Relaxed structures: In3Ga5Se5S3

One point defect at a time was put into In3Ga5Se5S3: Se vacancy (site 1 of 5); S-on-Se antisite (site 2 of 5). The perfect cell has 64 atoms. Its lattice was held, and the atoms relaxed.

In3Ga5Se5S3 (P3m1), relaxed in rVV10:
{"group": "P3m1", "cell": {"a": 3.879, "c": 32.167}, "sites": [["Ga", "1a", 0, 0, 0.0399], ["Ga", "1a", 0, 0, 0.5456], ["Ga", "1a", 0, 0, 0.9626], ["Ga", "1c", "2/3", "1/3", 0.7157], ["Ga", "1c", "2/3", "1/3", 0.7928], ["In", "1a", 0, 0, 0.463], ["In", "1c", "2/3", "1/3", 0.1994], ["In", "1c", "2/3", "1/3", 0.2875], ["S", "1b", "1/3", "2/3", 0.1615], ["S", "1b", "1/3", "2/3", 0.3256], ["S", "1c", "2/3", "1/3", 0.0702], ["Se", "1b", "1/3", "2/3", 0.6796], ["Se", "1b", "1/3", "2/3", 0.829], ["Se", "1c", "2/3", "1/3", 0.4193], ["Se", "1c", "2/3", "1/3", 0.582], ["Se", "1c", "2/3", "1/3", 0.9265]]}

In3Ga5Se5S3 (P3m1), relaxed in r2SCAN+D4:
{"group": "P3m1", "cell": {"a": 3.795, "c": 32.506}, "sites": [["Ga", "1b", "1/3", "2/3", 0.7168], ["Ga", "1b", "1/3", "2/3", 0.7917], ["Ga", "1c", "2/3", "1/3", 0.0383], ["Ga", "1c", "2/3", "1/3", 0.5449], ["Ga", "1c", "2/3", "1/3", 0.9633], ["In", "1b", "1/3", "2/3", 0.2005], ["In", "1b", "1/3", "2/3", 0.2862], ["In", "1c", "2/3", "1/3", 0.4646], ["S", "1a", 0, 0, 0.1632], ["S", "1a", 0, 0, 0.3236], ["S", "1b", "1/3", "2/3", 0.0679], ["Se", "1a", 0, 0, 0.6819], ["Se", "1a", 0, 0, 0.8266], ["Se", "1b", "1/3", "2/3", 0.4219], ["Se", "1b", "1/3", "2/3", 0.5801], ["Se", "1b", "1/3", "2/3", 0.9284]]}

A neutral Se vacancy (site 1 of 5) in In3Ga5Se5S3 (P3m1), 64-atom cell, relaxed in r2SCAN+D3(BJ):
{"group": "P3m1", "cell": {"a": 7.583, "c": 32.357}, "sites": [["Ga", "1a", 0, 0, 0.209], ["Ga", "1a", 0, 0, 0.2841], ["Ga", "1c", "2/3", "1/3", 0.0368], ["Ga", "1c", "2/3", "1/3", 0.4531], ["Ga", "1c", "2/3", "1/3", 0.9615], ["Ga", "3d", 0.156, 0.312, 0.4537], ["Ga", "3d", 0.1667, 0.3333, 0.9614], ["Ga", "3d", 0.1667, 0.3333, 0.0368], ["Ga", "3d", 0.5002, 0.0005, 0.2846], ["Ga", "3d", 0.5003, 0.0006, 0.2094], ["In", "1a", 0, 0, 0.7132], ["In", "1a", 0, 0, 0.7993], ["In", "1c", "2/3", "1/3", 0.5336], ["In", "3d", 0.0001, 0.5, 0.7994], ["In", "3d", 0.0002, 0.5001, 0.7133], ["In", "3d", 0.1648, 0.3295, 0.5353], ["S", "1a", 0, 0, 0.9316], ["S", "1b", "1/3", "2/3", 0.6756], ["S", "1b", "1/3", "2/3", 0.8369], ["S", "3d", 0.3333, 0.1667, 0.8369], ["S", "3d", 0.3335, 0.1668, 0.6757], ["S", "3d", 0.5, 0, 0.9316], ["Se", "1a", 0, 0, 0.0719], ["Se", "1a", 0, 0, 0.5797], ["Se", "1b", "1/3", "2/3", 0.1744], ["Se", "1b", "1/3", "2/3", 0.3194], ["Se", "3d", 0.0001, 0.5, 0.0719], ["Se", "3d", 0.0023, 0.5011, 0.4194], ["Se", "3d", 0.3322, 0.1661, 0.3198], ["Se", "3d", 0.3336, 0.1668, 0.174], ["Se", "3d", 0.5009, 0.0018, 0.5773]]}

A neutral Se vacancy (site 1 of 5) in In3Ga5Se5S3 (P3m1), 64-atom cell, relaxed in rVV10:
{"group": "P3m1", "cell": {"a": 7.759, "c": 32.167}, "sites": [["Ga", "1a", 0, 0, 0.2081], ["Ga", "1a", 0, 0, 0.2851], ["Ga", "1c", "2/3", "1/3", 0.038], ["Ga", "1c", "2/3", "1/3", 0.4517], ["Ga", "1c", "2/3", "1/3", 0.9607], ["Ga", "3d", 0.1554, 0.3109, 0.4523], ["Ga", "3d", 0.1667, 0.3333, 0.9607], ["Ga", "3d", 0.1667, 0.3334, 0.0379], ["Ga", "3d", 0.5003, 0.0006, 0.2856], ["Ga", "3d", 0.5004, 0.0008, 0.2085], ["In", "1a", 0, 0, 0.7119], ["In", "1a", 0, 0, 0.8001], ["In", "1c", "2/3", "1/3", 0.5342], ["In", "3d", 0.0002, 0.5001, 0.8001], ["In", "3d", 0.0002, 0.5001, 0.712], ["In", "3d", 0.1649, 0.3298, 0.5364], ["S", "1a", 0, 0, 0.9303], ["S", "1b", "1/3", "2/3", 0.6737], ["S", "1b", "1/3", "2/3", 0.8382], ["S", "3d", 0.3333, 0.1667, 0.838], ["S", "3d", 0.3337, 0.1668, 0.6739], ["S", "3d", 0.5, 0.0001, 0.9303], ["Se", "1a", 0, 0, 0.074], ["Se", "1a", 0, 0, 0.5817], ["Se", "1b", "1/3", "2/3", 0.1726], ["Se", "1b", "1/3", "2/3", 0.3213], ["Se", "3d", 0.0001, 0.5, 0.0741], ["Se", "3d", 0.0022, 0.5011, 0.4171], ["Se", "3d", 0.3319, 0.1659, 0.3218], ["Se", "3d", 0.3337, 0.1668, 0.1721], ["Se", "3d", 0.5013, 0.0025, 0.5792]]}

A neutral Se vacancy (site 1 of 5) in In3Ga5Se5S3 (P3m1), 64-atom cell, relaxed in r2SCAN+D4:
{"group": "P3m1", "cell": {"a": 7.59, "c": 32.506}, "sites": [["Ga", "1a", 0, 0, 0.2091], ["Ga", "1a", 0, 0, 0.2839], ["Ga", "1c", "2/3", "1/3", 0.0369], ["Ga", "1c", "2/3", "1/3", 0.4529], ["Ga", "1c", "2/3", "1/3", 0.9618], ["Ga", "3d", 0.1563, 0.3126, 0.4536], ["Ga", "3d", 0.1667, 0.3333, 0.9618], ["Ga", "3d", 0.1667, 0.3333, 0.0368], ["Ga", "3d", 0.5002, 0.0004, 0.2844], ["Ga", "3d", 0.5003, 0.0006, 0.2095], ["In", "1a", 0, 0, 0.7135], ["In", "1a", 0, 0, 0.7993], ["In", "1c", "2/3", "1/3", 0.5331], ["In", "3d", 0.0001, 0.5, 0.7994], ["In", "3d", 0.0001, 0.5001, 0.7136], ["In", "3d", 0.1649, 0.3298, 0.5349], ["S", "1a", 0, 0, 0.9322], ["S", "1b", "1/3", "2/3", 0.6761], ["S", "1b", "1/3", "2/3", 0.8367], ["S", "3d", 0.3333, 0.1667, 0.8367], ["S", "3d", 0.3335, 0.1667, 0.6762], ["S", "3d", 0.5, 0, 0.9322], ["Se", "1a", 0, 0, 0.0718], ["Se", "1a", 0, 0, 0.579], ["Se", "1b", "1/3", "2/3", 0.1747], ["Se", "1b", "1/3", "2/3", 0.319], ["Se", "3d", 0, 0.5, 0.0718], ["Se", "3d", 0.0022, 0.5011, 0.4194], ["Se", "3d", 0.3322, 0.1661, 0.3194], ["Se", "3d", 0.3336, 0.1668, 0.1743], ["Se", "3d", 0.501, 0.0019, 0.5767]]}

A neutral S-on-Se antisite (site 2 of 5) in In3Ga5Se5S3 (P3m1), 64-atom cell, relaxed in r2SCAN+D3(BJ):
{"group": "P3m1", "cell": {"a": 7.583, "c": 32.357}, "sites": [["Ga", "1a", 0, 0, 0.2077], ["Ga", "1a", 0, 0, 0.2829], ["Ga", "1c", "2/3", "1/3", 0.0372], ["Ga", "1c", "2/3", "1/3", 0.4552], ["Ga", "1c", "2/3", "1/3", 0.9619], ["Ga", "3d", 0.164, 0.3281, 0.0372], ["Ga", "3d", 0.1662, 0.3324, 0.9619], ["Ga", "3d", 0.1667, 0.3333, 0.4552], ["Ga", "3d", 0.5001, 0.0003, 0.2828], ["Ga", "3d", 0.5002, 0.0004, 0.2076], ["In", "1a", 0, 0, 0.7137], ["In", "1a", 0, 0, 0.7998], ["In", "1c", "2/3", "1/3", 0.5358], ["In", "3d", 0, 0.5, 0.7137], ["In", "3d", 0, 0.5, 0.7998], ["In", "3d", 0.1667, 0.3333, 0.5358], ["S", "1a", 0, 0, 0.0678], ["S", "1a", 0, 0, 0.9317], ["S", "1b", "1/3", "2/3", 0.6762], ["S", "1b", "1/3", "2/3", 0.8373], ["S", "3d", 0.0003, 0.5002, 0.9322], ["S", "3d", 0.3333, 0.1667, 0.6762], ["S", "3d", 0.3334, 0.1667, 0.8373], ["Se", "1a", 0, 0, 0.4198], ["Se", "1a", 0, 0, 0.5788], ["Se", "1b", "1/3", "2/3", 0.1727], ["Se", "1b", "1/3", "2/3", 0.3179], ["Se", "3d", 0, 0.5, 0.4198], ["Se", "3d", 0.3329, 0.1665, 0.1725], ["Se", "3d", 0.3334, 0.1667, 0.318], ["Se", "3d", 0.5, 0, 0.5788], ["Se", "3d", 0.5001, 0.0001, 0.0722]]}

A neutral S-on-Se antisite (site 2 of 5) in In3Ga5Se5S3 (P3m1), 64-atom cell, relaxed in rVV10:
{"group": "P3m1", "cell": {"a": 7.759, "c": 32.167}, "sites": [["Ga", "1a", 0, 0, 0.0382], ["Ga", "1a", 0, 0, 0.4542], ["Ga", "1a", 0, 0, 0.961], ["Ga", "1b", "1/3", "2/3", 0.2067], ["Ga", "1b", "1/3", "2/3", 0.2838], ["Ga", "3d", 0.001, 0.5005, 0.9609], ["Ga", "3d", 0.0055, 0.5027, 0.0382], ["Ga", "3d", 0.3328, 0.1664, 0.2067], ["Ga", "3d", 0.333, 0.1665, 0.2838], ["Ga", "3d", 0.5, 0, 0.4542], ["In", "1a", 0, 0, 0.5368], ["In", "1b", "1/3", "2/3", 0.7128], ["In", "1b", "1/3", "2/3", 0.8009], ["In", "3d", 0.3333, 0.1667, 0.7127], ["In", "3d", 0.3333, 0.1667, 0.8008], ["In", "3d", 0.5, 0, 0.5368], ["S", "1b", "1/3", "2/3", 0.0694], ["S", "1b", "1/3", "2/3", 0.9301], ["S", "1c", "2/3", "1/3", 0.6746], ["S", "1c", "2/3", "1/3", 0.8388], ["S", "3d", 0.1666, 0.3332, 0.8388], ["S", "3d", 0.1667, 0.3334, 0.6746], ["S", "3d", 0.3337, 0.1669, 0.9308], ["Se", "1b", "1/3", "2/3", 0.4178], ["Se", "1b", "1/3", "2/3", 0.5805], ["Se", "1c", "2/3", "1/3", 0.1708], ["Se", "1c", "2/3", "1/3", 0.3198], ["Se", "3d", 0.1667, 0.3334, 0.32], ["Se", "3d", 0.1669, 0.3337, 0.1705], ["Se", "3d", 0.3331, 0.1665, 0.0742], ["Se", "3d", 0.3333, 0.1667, 0.5805], ["Se", "3d", 0.3334, 0.1667, 0.4177]]}

A neutral S-on-Se antisite (site 2 of 5) in In3Ga5Se5S3 (P3m1), 64-atom cell, relaxed in r2SCAN+D4:
{"group": "P3m1", "cell": {"a": 7.59, "c": 32.506}, "sites": [["Ga", "1a", 0, 0, 0.2078], ["Ga", "1a", 0, 0, 0.2827], ["Ga", "1c", "2/3", "1/3", 0.0372], ["Ga", "1c", "2/3", "1/3", 0.4551], ["Ga", "1c", "2/3", "1/3", 0.9622], ["Ga", "3d", 0.1641, 0.3281, 0.0372], ["Ga", "3d", 0.1662, 0.3324, 0.9621], ["Ga", "3d", 0.1667, 0.3333, 0.4551], ["Ga", "3d", 0.5001, 0.0002, 0.2826], ["Ga", "3d", 0.5002, 0.0004, 0.2077], ["In", "1a", 0, 0, 0.7141], ["In", "1a", 0, 0, 0.7999], ["In", "1c", "2/3", "1/3", 0.5355], ["In", "3d", 0, 0.5, 0.714], ["In", "3d", 0, 0.5, 0.7998], ["In", "3d", 0.1667, 0.3333, 0.5355], ["S", "1a", 0, 0, 0.0675], ["S", "1a", 0, 0, 0.9321], ["S", "1b", "1/3", "2/3", 0.6767], ["S", "1b", "1/3", "2/3", 0.8371], ["S", "3d", 0.0003, 0.5002, 0.9327], ["S", "3d", 0.3333, 0.1667, 0.6767], ["S", "3d", 0.3334, 0.1667, 0.8371], ["Se", "1a", 0, 0, 0.4199], ["Se", "1a", 0, 0, 0.5782], ["Se", "1b", "1/3", "2/3", 0.173], ["Se", "1b", "1/3", "2/3", 0.3175], ["Se", "3d", 0, 0.5, 0.4199], ["Se", "3d", 0.333, 0.1665, 0.1727], ["Se", "3d", 0.3334, 0.1667, 0.3176], ["Se", "3d", 0.5, 0, 0.5782], ["Se", "3d", 0.5001, 0.0001, 0.072]]}
